Relaxed structures: WMoS3Se

Biaxial strain was applied to WMoS3Se in the (0001) plane. Positive strain is tensile. Indices refer to the conventional cell of the ordered crystal (R3m). The atoms and the rest of the lattice relaxed, so that the only stress is the imposed one.

WMoS3Se (R3m), -3% biaxial strain in the (0001) plane, relaxed in rev-vdW-DF2 (VASP):
{"group": "R3m", "cell": {"a": 3.109, "c": 38.17}, "sites": [["Mo", "3a", 0, 0, 0.499], ["S", "3a", 0, 0, 0.124], ["S", "3a", 0, 0, 0.2073], ["S", "3a", 0, 0, 0.7116], ["Se", "3a", 0, 0, 0.6235], ["W", "3a", 0, 0, 0.0033]]}

WMoS3Se (R3m), -1.5% biaxial strain in the (0001) plane, relaxed in rev-vdW-DF2 (VASP):
{"group": "R3m", "cell": {"a": 3.157, "c": 37.819}, "sites": [["Mo", "3a", 0, 0, 0.501], ["S", "3a", 0, 0, 0.2885], ["S", "3a", 0, 0, 0.7928], ["S", "3a", 0, 0, 0.8759], ["Se", "3a", 0, 0, 0.3764], ["W", "3a", 0, 0, 0.9967]]}

WMoS3Se (R3m), +1.5% biaxial strain in the (0001) plane, relaxed in rev-vdW-DF2 (VASP):
{"group": "R3m", "cell": {"a": 3.253, "c": 37.132}, "sites": [["Mo", "3a", 0, 0, 0.499], ["S", "3a", 0, 0, 0.1242], ["S", "3a", 0, 0, 0.2072], ["S", "3a", 0, 0, 0.7113], ["Se", "3a", 0, 0, 0.6238], ["W", "3a", 0, 0, 0.0033]]}

WMoS3Se (R3m), +3% biaxial strain in the (0001) plane, relaxed in rev-vdW-DF2 (VASP):
{"group": "R3m", "cell": {"a": 3.301, "c": 36.801}, "sites": [["Mo", "3a", 0, 0, 0.501], ["S", "3a", 0, 0, 0.2888], ["S", "3a", 0, 0, 0.7928], ["S", "3a", 0, 0, 0.8758], ["Se", "3a", 0, 0, 0.3762], ["W", "3a", 0, 0, 0.9967]]}

WMoS3Se (R3m), +3% biaxial strain in the (0001) plane, other dimensions held, relaxed in rev-vdW-DF2 (VASP):
{"group": "R3m", "cell": {"a": 3.301, "c": 37.473}, "sites": [["Mo", "3a", 0, 0, 0.501], ["S", "3a", 0, 0, 0.2895], ["S", "3a", 0, 0, 0.7936], ["S", "3a", 0, 0, 0.8751], ["Se", "3a", 0, 0, 0.3754], ["W", "3a", 0, 0, 0.9967]]}
